Relaxed structures: CuGaO2

The amount of Mo in CuGaO2 was varied, by putting it in place of one Ga atom in cells of 28 and 16 atoms. In each cell the atoms and the lattice relaxed.

CuGaO2 (R-3m), relaxed in GAM (VASP):
{"group": "R-3m", "cell": {"a": 3.066, "c": 17.516}, "sites": [["Cu", "3a", 0, 0, 0], ["Ga", "3b", 0, 0, 0.5], ["O", "6c", 0, 0, 0.1088]]}

Mo substituting for Ga in CuGaO2 (R-3m), 14.3% Mo, spin-polarized, relaxed in HSE06 (VASP):
{"group": "R-3", "cell": {"a": 8.008, "c": 17.142}, "sites": [["Cu", "3a", 0, 0, 0], ["Cu", "18f", 0.0493, 0.8057, 0.6664], ["Ga", "18f", 0.0436, 0.81, 0.1671], ["Mo", "3b", 0, 0, 0.5], ["O", "6c", 0, 0, 0.1089], ["O", "18f", 0.0463, 0.809, 0.7746], ["O", "18f", 0.0512, 0.799, 0.5583]]}

Mo substituting for Ga in CuGaO2 (R-3m), 14.3% Mo, spin-polarized, relaxed in PBEsol (Quantum ESPRESSO):
{"group": "R-3", "cell": {"a": 7.965, "c": 17.077}, "sites": [["Cu", "3b", 0, 0, 0.5], ["Cu", "18f", 0.0496, 0.2436, 0.1661], ["Ga", "18f", 0.0435, 0.2336, 0.6672], ["Mo", "3a", 0, 0, 0], ["O", "6c", 0, 0, 0.3919], ["O", "18f", 0.046, 0.2373, 0.2738], ["O", "18f", 0.0511, 0.2511, 0.0586]]}

Mo substituting for Ga in CuGaO2 (R-3m), 14.3% Mo, spin-polarized, relaxed in r2SCAN (VASP):
{"group": "R-3", "cell": {"a": 7.981, "c": 17.166}, "sites": [["Cu", "3a", 0, 0, 0], ["Cu", "18f", 0.0497, 0.8046, 0.6665], ["Ga", "18f", 0.0435, 0.81, 0.1672], ["Mo", "3b", 0, 0, 0.5], ["O", "6c", 0, 0, 0.1085], ["O", "18f", 0.0459, 0.8085, 0.7743], ["O", "18f", 0.0515, 0.7982, 0.5588]]}

Mo substituting for Ga in CuGaO2 (R-3m), 14.3% Mo, spin-polarized, relaxed in GAM (VASP):
{"group": "R-3", "cell": {"a": 8.226, "c": 17.47}, "sites": [["Cu", "3a", 0, 0, 0], ["Cu", "18f", 0.0496, 0.8061, 0.6663], ["Ga", "18f", 0.0439, 0.8101, 0.1672], ["Mo", "3b", 0, 0, 0.5], ["O", "6c", 0, 0, 0.1095], ["O", "18f", 0.0469, 0.8094, 0.7751], ["O", "18f", 0.0508, 0.8004, 0.5575]]}

Mo substituting for Ga in CuGaO2 (R-3m), 25% Mo, spin-polarized, relaxed in HSE06 (VASP):
{"group": "R-3m", "cell": {"a": 6.121, "c": 17.104}, "sites": [["Cu", "3a", 0, 0, 0], ["Cu", "9e", 0, 0.5, 0], ["Ga", "9d", 0, 0.5, 0.5], ["Mo", "3b", 0, 0, 0.5], ["O", "6c", 0, 0, 0.1078], ["O", "18h", 0.0155, 0.5078, 0.8915]]}

Mo substituting for Ga in CuGaO2 (R-3m), 25% Mo, spin-polarized, relaxed in PBEsol (Quantum ESPRESSO):
{"group": "R-3m", "cell": {"a": 6.088, "c": 17.029}, "sites": [["Cu", "3a", 0, 0, 0], ["Cu", "9e", 0, 0.5, 0], ["Ga", "9d", 0, 0.5, 0.5], ["Mo", "3b", 0, 0, 0.5], ["O", "6c", 0, 0, 0.1074], ["O", "18h", 0.0138, 0.5069, 0.8921]]}

Mo substituting for Ga in CuGaO2 (R-3m), 25% Mo, spin-polarized, relaxed in r2SCAN (VASP):
{"group": "R-3m", "cell": {"a": 6.106, "c": 17.118}, "sites": [["Cu", "3a", 0, 0, 0], ["Cu", "9e", 0, 0.5, 0], ["Ga", "9d", 0, 0.5, 0.5], ["Mo", "3b", 0, 0, 0.5], ["O", "6c", 0, 0, 0.1076], ["O", "18h", 0.0165, 0.5082, 0.892]]}

Mo substituting for Ga in CuGaO2 (R-3m), 25% Mo, spin-polarized, relaxed in GAM (VASP):
{"group": "R-3m", "cell": {"a": 6.281, "c": 17.452}, "sites": [["Cu", "3a", 0, 0, 0], ["Cu", "9e", 0, 0.5, 0], ["Ga", "9d", 0, 0.5, 0.5], ["Mo", "3b", 0, 0, 0.5], ["O", "6c", 0, 0, 0.1082], ["O", "18h", 0.0131, 0.5065, 0.891]]}
